Orthorhombic GaAlPSb from first principles

The starting structure is that of GaAlP2 (P-4m2), with 1/2 of the P replaced by Sb in one ordered arrangement.

How was it computed?
We optimised the atoms and lattice with plane-wave PBEsol in VASP, keeping the symmetry. We then ran G0W0@PBE (VASP) and TPSS (VASP) on the result. For comparison we relaxed it with the machine-learned potential PET-MAD-S 1.6.

Computing times, on virtual CPUs of a shared server
Method | k-points | One run
PBEsol (VASP) | 10×10×7 | not given
TPSS (VASP) | 10×10×7 | not given
HSE06@PBE (GPAW) | 6×6×4 | 3 min on 2 CPUs
G0W0@PBE (VASP) | 5×5×3 | not given
PET-MAD-S 1.6 | n/a | under 1 s on 1 CPU
One run is the wall time to compute the 4-atom cell from scratch, at fixed geometry with those k-points, plus any analysis of its bands, orbitals and charges, which differs between methods.

The G0W0@PBE k-mesh misses a band edge, which was reached by a step of 0.56 eV along the PBEsol bands. The formation energy's elemental references include orthorhombic P.

Where are the atoms?
The crystal is orthorhombic (Pmm2). Its primitive cell in extended XYZ format, in Å:
4
Lattice="4.0951 0 0 0 4.0899 0 0 0 5.8121" pbc="T T T"
Al 2.048 2.045 2.737
P 0 2.045 1.457
Ga 0 0 0.154
Sb 2.048 0 4.37

Al has 2 P at 2.42 and 2 Sb at 2.62 Å; Ga has 2 P at 2.42 and 2 Sb at 2.60 Å.

What does the calculation predict?
Property | Method and value
Band gap (eV) | PBEsol gives 0.22, G0W0@PBE gives 1.00, TPSS gives 0.38
Formation energy (eV/atom) | PBEsol gives −0.229, PET-MAD-S 1.6 gives −0.358
Volume per atom (Å³) | PBEsol gives 24.34, PET-MAD-S 1.6 gives 24.51
Bulk modulus (GPa) | PBEsol gives 66, PET-MAD-S 1.6 gives 63
Harmonic-mean electron mass (m_e) | TPSS gives 0.154
Harmonic-mean hole mass (m_e) | TPSS gives 0.18
Shear modulus (GPa) | PBEsol gives 37, PET-MAD-S 1.6 gives 36
Highest TO phonon at Γ (cm⁻¹) | PBEsol gives 396, PET-MAD-S 1.6 gives 392

What is known of its stability?
At 0 K, PBEsol finds no imaginary vibration at the zone centre.